Relaxed structures: Pt3NiSi4

The amount of Ga in Pt3NiSi4 was varied, by putting it in place of one Pt atom (site 1 of 3) in cells of 32 and 16 atoms. In each cell the atoms and the lattice relaxed.

Ga substituting for Pt (site 1 of 3) in Pt3NiSi4 (Pm), 8.33% Ga, relaxed in PBE (VASP):
32
Lattice="-5.4957 0 -5.9051 5.5386 0 -5.9453 5.5171 -7.1929 -0.0201" pbc="T T T"
Pt 2.806 -5.367 -10.025
Pt 2.813 -1.752 -10.022
Si 0.97 -3.579 -9.31
Si 0.868 0 -9.346
Si 4.695 -1.893 -8.359
Si 4.603 -5.396 -8.334
Si -0.914 -1.797 -8.314
Ga 2.88 0 -7.808
Pt 2.813 -3.563 -7.716
Pt -2.739 0 -7.699
Ni 0.044 -3.556 -7.077
Ni 5.561 -3.637 -7.097
Ni 0.054 0 -7.124
Si 1.732 -5.376 -6.496
Si 7.237 -5.394 -6.475
Si 1.72 -1.799 -6.455
Si -1.71 -3.585 -5.455
Si 3.808 -3.608 -5.475
Si -1.714 0 -5.483
Si 3.796 0 -5.43
Pt 0.017 -5.372 -4.862
Pt 5.534 -1.821 -4.882
Pt 5.517 -5.414 -4.847
Pt -0.001 -1.779 -4.826
Pt 2.792 -5.44 -4.096
Pt 2.785 -1.826 -4.099
Si 0.948 -3.614 -3.384
Si 0.909 0 -3.357
Si 4.673 -5.3 -2.434
Pt 2.791 -3.63 -1.791
Ni -0.107 0 -1.201
Si 1.711 -1.817 -0.571

Ga substituting for Pt (site 1 of 3) in Pt3NiSi4 (Pm), 16.7% Ga, relaxed in PBE (VASP):
16
Lattice="-5.474 3.6261 0.0335 5.474 3.6261 -0.0335 0.0356 -3.6261 -5.9704" pbc="T T T"
Si -1.686 0 -5.486
Si 3.763 0 -5.5
Pt 0.003 -1.787 -4.869
Pt 0.003 1.787 -4.869
Pt -2.709 1.812 -4.087
Pt 2.765 1.814 -4.121
Si 0.921 3.626 -3.475
Si 0.918 0 -3.372
Si 4.626 1.714 -2.458
Si -0.848 1.912 -2.424
Ga 2.839 3.626 -1.891
Pt -2.703 3.626 -1.748
Ni -0.136 0 -1.229
Ni 0.13 3.626 -1.207
Si 1.673 1.791 -0.548
Si 1.673 5.462 -0.548
